Hexagonal Ti6BSnSi from first principles

The starting structure is that of Ti6BSi2 (P-62m), with half of the Si replaced by Sn in one ordered arrangement.

Method
Structure relaxed by PBEsol in the program VASP. Also run on that structure: r2SCAN (GPAW). Relaxed separately: the machine-learned potential PET-OMat-S and revPBE (Quantum ESPRESSO).

Computing times, on virtual CPUs of a shared server
Method | k-points | One run
PBEsol (VASP) | 5×5×9 | not given
revPBE (Quantum ESPRESSO) | 5×5×9 | 1.9 min on 6 CPUs
r2SCAN (GPAW) | 5×5×9 | not given
PET-OMat-S | n/a | under 1 s on 1 CPU
One run is the wall time to compute the 9-atom cell from scratch, at fixed geometry with those k-points, plus any analysis of its bands, orbitals and charges, which differs between methods.

The density of states is a broadened average over interpolated bands, and can be 20% or more from the value at the Fermi level itself.

Structure
data_Ti6BSnSi
_symmetry_space_group_name_H-M 'P-6'
_symmetry_Int_Tables_number 174
_cell_length_a 6.903
_cell_length_b 6.903
_cell_length_c 3.338
_cell_angle_alpha 90
_cell_angle_beta 90
_cell_angle_gamma 120
loop_
_atom_site_label
_atom_site_fract_x
_atom_site_fract_y
_atom_site_fract_z
B1 0 0 0
Si1 0.3333 0.6667 0.5
Ti1 0.0067 0.235 0.5
Ti2 0.0214 0.6219 0
Sn1 0.6667 0.3333 0.5

Stability
At 0 K, PET-OMat-S finds no imaginary vibration in a supercell of 18 atoms.

Properties
Property | PBEsol | PET-OMat-S | r2SCAN | revPBE
Formation energy (eV/atom) | −0.581 | −0.517 | n/a | −0.510
Volume per atom (Å³) | 15.30 | 15.84 | n/a | 16.08
Bulk modulus (GPa) | n/a | 131 | n/a | n/a
Density of states at E_F (states/eV per atom) | 0.61 | n/a | 0.54 | 0.65

It has no band gap in PBEsol, and the states at the Fermi level are mainly Ti d.